Crystal record: LaSnSe (P4/nmm)

The starting structure is a calculated one from the Alexandria database (agm002315196).

Method
The geometry is from r2SCAN (our DFT code, 500 eV cutoff) under symmetry constraints. Single-point runs followed with the hybrid HSE06 (our DFT code). Values from PBEsol (our DFT code) and the machine-learned potential PET-OMat-S follow a separate relaxation.

Computing times, on virtual CPUs of a shared AMD EPYC server
Method | k-points | One run
r2SCAN (our DFT code) | 8×8×4 | 39 s on 1 CPU
r2SCAN (VASP) | 8×8×4 | not given
PBEsol (our DFT code) | 8×8×4 | 22 s on 1 CPU
r2SCAN+SOC (our DFT code) | 8×8×4 | 67 s on 2 CPUs
HSE06 (our DFT code) | 8×8×4 | 45 s on 6 CPUs
HSE12 (our DFT code) | 8×8×4 | 48 s on 6 CPUs
PET-OMat-S | n/a | under 1 s on 1 CPU
One run is the wall time to compute the 6-atom cell from scratch, at fixed geometry with those k-points, plus any analysis of its bands, orbitals and charges, which differs between methods.

HSE06 tends to make a metal's bands too wide and its moments too large, so a GGA is often nearer to measurement. The density of states is a broadened average over interpolated bands, and can be 20% or more from the value at the Fermi level itself.

Structure
The crystal is tetragonal (P4/nmm). Its primitive cell in extended XYZ format, in Å:
6
Lattice="4.2219 0 0 0 4.2219 0 0 0 9.6435" pbc="T T T"
Se 2.111 0 6.033
Se 0 2.111 3.61
Sn 0 0 0
Sn 2.111 2.111 0
La 2.111 0 2.928
La 0 2.111 6.715

Stability
At 0 K, PBEsol finds a vibration that is very soft or unstable.

Properties
Property | Method and value
Formation energy (eV/atom) | r2SCAN gives −1.542, PBEsol gives −1.383, PET-OMat-S gives −1.365
Volume per atom (Å³) | r2SCAN gives 28.65, PBEsol gives 27.36, PET-OMat-S gives 28.62
Density of states at E_F (states/eV per atom) | r2SCAN gives 0.44, HSE06 gives 0.37, PBEsol gives 0.54

It has no band gap in r2SCAN, and the states at the Fermi level are mainly Sn p and La d. It has none in HSE06 or HSE12 either.